Relaxed structures: PtSi

The amount of Sn in PtSi was varied, by putting it in place of one Si atom in cells of 32, 16 and 8 atoms. In each cell the atoms and the lattice relaxed.

Sn substituting for Si in PtSi (Pnma), 6.25% Sn, relaxed in r2SCAN:
32
Lattice="-5.6556 0 -5.9644 5.6867 0 -5.9941 5.6711 -7.2586 -0.0148" pbc="T T T"
Pt 0.044 -0.89 -10.816
Pt 2.941 -4.565 -10.147
Si 6.731 -6.351 -9.51
Si 1.016 -2.694 -9.429
Si 4.681 -4.561 -8.48
Si -0.991 -0.883 -8.465
Pt 2.737 -6.351 -7.866
Pt 8.516 -6.351 -7.837
Pt 2.808 -2.775 -7.778
Pt 5.771 -6.351 -7.257
Pt 5.638 -2.722 -7.158
Pt -0.033 -2.722 -7.144
Si 1.787 -4.54 -6.484
Si 7.552 -4.519 -6.5
Si -3.884 -0.904 -6.469
Si 1.881 -0.925 -6.485
Si 9.545 -6.351 -5.525
Si -1.803 -2.724 -5.472
Si 3.868 -2.72 -5.487
Sn 3.893 -6.351 -5.43
Pt 0.029 -4.554 -4.837
Pt 5.806 -4.469 -4.825
Pt 0.135 -0.975 -4.81
Pt 2.926 -0.879 -4.168
Pt 2.805 -4.386 -4.072
Pt -2.866 -1.058 -4.057
Si 6.675 -6.351 -3.54
Si 1.001 -2.75 -3.449
Si 4.657 -4.508 -2.536
Si -1.015 -0.936 -2.521
Pt 2.793 -2.669 -1.799
Pt 5.594 -6.351 -1.219

Sn substituting for Si in PtSi (Pnma), 6.25% Sn, relaxed in PBEsol:
32
Lattice="-5.6157 0 -5.9326 5.6443 0 -5.9599 5.63 -7.2543 -0.0137" pbc="T T T"
Pt 0.019 -0.891 -10.763
Pt 2.891 -4.553 -10.082
Si 6.678 -6.347 -9.465
Si 1.005 -2.696 -9.385
Si 4.644 -4.56 -8.421
Si -0.986 -0.881 -8.407
Pt 2.748 -6.347 -7.841
Pt 8.476 -6.347 -7.806
Pt 2.815 -2.775 -7.747
Pt 5.748 -6.347 -7.196
Pt -0.007 -2.72 -7.093
Pt 5.623 -2.721 -7.107
Si 1.773 -4.539 -6.46
Si 7.496 -4.516 -6.477
Si 1.866 -0.925 -6.463
Si -3.857 -0.902 -6.447
Si 9.471 -6.347 -5.481
Sn 3.852 -6.347 -5.392
Si -1.79 -2.718 -5.432
Si 3.84 -2.723 -5.446
Pt 0.004 -4.55 -4.817
Pt 5.738 -4.462 -4.808
Pt 0.108 -0.978 -4.794
Pt 2.876 -0.887 -4.136
Pt 2.763 -4.39 -4.041
Pt -2.867 -1.051 -4.028
Si 6.626 -6.347 -3.532
Si 0.991 -2.745 -3.438
Si 4.623 -4.508 -2.505
Si -1.007 -0.933 -2.492
Pt 2.8 -2.666 -1.801
Pt 5.582 -6.347 -1.197

Sn substituting for Si in PtSi (Pnma), 12.5% Sn, relaxed in r2SCAN:
16
Lattice="-5.7277 3.6412 0.0193 5.7277 3.6412 -0.0193 0.0201 -3.6412 -6.0198" pbc="T T T"
Sn -1.777 0.91 -5.468
Si 3.937 0.91 -5.525
Pt 0.108 -0.988 -4.857
Pt 0.108 2.809 -4.857
Pt 2.871 2.587 -4.11
Pt -2.857 2.875 -4.091
Si -4.605 0.91 -3.495
Si 0.96 0.91 -3.526
Si 4.696 2.68 -2.545
Si -1.031 2.782 -2.525
Pt -2.86 0.91 -1.806
Pt 2.695 0.91 -1.841
Pt 0.101 4.552 -1.287
Pt -0.113 0.91 -1.225
Si -3.9 2.715 -0.491
Si 1.828 2.747 -0.511

Sn substituting for Si in PtSi (Pnma), 12.5% Sn, relaxed in PBEsol:
16
Lattice="-5.6876 3.6373 0.016 5.6876 3.6373 -0.016 0.0166 -3.6373 -5.9841" pbc="T T T"
Si 3.902 0.909 -5.487
Sn -1.777 0.909 -5.424
Pt 0.082 -0.995 -4.834
Pt 0.082 2.813 -4.834
Pt 2.823 2.588 -4.081
Pt -2.865 2.868 -4.065
Si -4.574 0.909 -3.482
Si 0.944 0.909 -3.512
Si 4.659 2.673 -2.512
Si -1.028 2.783 -2.496
Pt -2.812 0.909 -1.813
Pt 2.712 0.909 -1.845
Pt 0.121 4.547 -1.256
Pt -0.079 0.909 -1.205
Si -3.873 2.714 -0.504
Si 1.815 2.742 -0.52

Sn substituting for Si in PtSi (Pnma), 25% Sn, relaxed in r2SCAN:
8
Lattice="0 -3.6507 0 -5.8973 0 0.0456 0.0479 0 -6.075" pbc="T T T"
Sn -1.779 -2.738 -5.472
Pt -5.67 -0.913 -4.891
Pt -2.995 -0.913 -3.966
Si -4.788 -2.738 -3.525
Si -1.042 -0.913 -2.604
Pt -3.083 -2.738 -1.78
Pt -0.02 -2.738 -1.378
Si -4.021 -0.913 -0.502

Sn substituting for Si in PtSi (Pnma), 25% Sn, relaxed in PBEsol:
8
Lattice="0 -3.6545 0 -5.8208 0 0.0336 0.0351 0 -6.0482" pbc="T T T"
Sn -1.787 -2.741 -5.448
Pt -5.633 -0.914 -4.882
Pt -2.982 -0.914 -3.955
Si -4.739 -2.741 -3.525
Si -1.039 -0.914 -2.564
Pt -2.995 -2.741 -1.807
Pt -5.804 -2.741 -1.305
Si -3.983 -0.914 -0.538
